Relaxed structures: Hf4Se3Te5

In Hf4Se3Te5, one Te atom in 15 (site 1 of 5) was replaced by Sb or I. All runs used one cell of 36 atoms, in which the atoms and the lattice relaxed.

Sb substituting for Te (site 1 of 5) in Hf4Se3Te5 (P3m1), 1 in 15, relaxed in PBE+D3(BJ) (VASP):
{"group": "P31m", "cell": {"a": 6.586, "c": 25.562}, "sites": [["Hf", "3c", 0, 0.6662, 0.7455], ["Hf", "3c", 0, 0.6667, 0.2536], ["Hf", "3c", 0, 0.6667, 0.4997], ["Hf", "3c", 0, 0.6719, 0.0062], ["Sb", "1a", 0, 0, 0.9306], ["Se", "1a", 0, 0, 0.6865], ["Se", "2b", "1/3", "2/3", 0.6864], ["Se", "3c", 0, 0.3333, 0.3125], ["Se", "3c", 0, 0.3373, 0.0651], ["Te", "1a", 0, 0, 0.1806], ["Te", "1a", 0, 0, 0.4282], ["Te", "2b", "1/3", "2/3", 0.1807], ["Te", "2b", "1/3", "2/3", 0.4282], ["Te", "2b", "1/3", "2/3", 0.9333], ["Te", "3c", 0, 0.3313, 0.8184], ["Te", "3c", 0, 0.3334, 0.5713]]}

I substituting for Te (site 1 of 5) in Hf4Se3Te5 (P3m1), 1 in 15, relaxed in PBE+D3(BJ) (VASP):
{"group": "P31m", "cell": {"a": 6.601, "c": 25.858}, "sites": [["Hf", "3c", 0, 0.6496, 0.0089], ["Hf", "3c", 0, 0.6666, 0.2549], ["Hf", "3c", 0, "2/3", 0.4987], ["Hf", "3c", 0, 0.6668, 0.7425], ["I", "1a", 0, 0, 0.9372], ["Se", "1a", 0, 0, 0.6844], ["Se", "2b", "1/3", "2/3", 0.6845], ["Se", "3c", 0, 0.3248, 0.0667], ["Se", "3c", 0, 0.3333, 0.3129], ["Te", "1a", 0, 0, 0.183], ["Te", "1a", 0, 0, 0.4281], ["Te", "2b", "1/3", "2/3", 0.1828], ["Te", "2b", "1/3", "2/3", 0.4281], ["Te", "2b", "1/3", "2/3", 0.9355], ["Te", "3c", 0, 0.3333, 0.5693], ["Te", "3c", 0, 0.3339, 0.8145]]}
